La5Fe6Co13 (R-3m)

The starting structure is that of Pr5Co19 (R-3m), with the Co on one of its sites replaced by Fe, and Pr replaced by La.

Method
VASP relaxed the atoms and the lattice in PBE, with PBE PAW potentials (Fe_pv, Co, La), a 520 eV cutoff, Gaussian smearing of 0.1 eV and 6×6×6 k-points along the computed cell's own vectors. The spins are collinear and spin–orbit coupling is left out, so no moment has an orbital part. An atom's moment is the part within a sphere round it, so the atoms' moments needn't add up to the cell's. In a test, such moments on V to Ni lay typically 0.2 to 0.4 μB from measured ordered moments.

Computing times, on virtual CPUs of a shared Intel Xeon server
Method | k-points | Work | Runs | Total CPU time
PBE (VASP) | 6×6×6 | 1 cell of 24 atoms, relaxed | 2 | 15 h
A total includes any relaxation, mostly from another method's geometry, and further runs for band edges, spin states, other properties or references, whose cells and meshes can differ.

The PBE formation energy is against the pure elements, each relaxed by the same method, and has no fitted corrections. In a test on known compounds, such values lay typically 0.05 eV per atom from measured enthalpies, and over 0.18 in one case of ten. It doesn't show whether the crystal is stable against other compounds.

Structure
The crystal is trigonal, R-3m (No. 166, hexagonal axes), with a = 5.119 Å, c = 48.661 Å. These and the sites are of the conventional cell, and the computed one has 24 atoms.

Element | Site | Position | Spin moment in PBE (μB)
Fe | 18h | 1/2, 0.0000, 0.0411 | 2.49
Co | 3b | 0, 0, 1/2 | 1.10
Co | 6c | 0, 0, 0.2514 | 1.47
Co | 6c | 0, 0, 1/3 | 1.51
Co | 6c | 0, 0, 0.4146 | 1.50
Co | 18h | 0.0049, 0.5025, 0.1226 | 1.18
La | 3a | 0, 0, 0 | −0.26
La | 6c | 0, 0, 0.0813 | −0.23
La | 6c | 0, 0, 0.1528 | −0.25

Results
Property | Method and value
Net spin moment of the 24-atom cell | PBE gives 29.22 μB
Formation energy | PBE gives −0.007 eV/atom
Volume | PBE gives 15.34 Å³ per atom

In PBE the state given has parallel spins, and no gap or one of under 0.1 eV. Its spins started with sizes of 3 μB on Fe and 2.5 μB on Co. The crystal was relaxed from a start with parallel spins. No other order was tried, so the true one is left open. The relaxation kept the symmetry of the atoms and their starting spins. Any distortions of under 0.02 Å were then averaged out.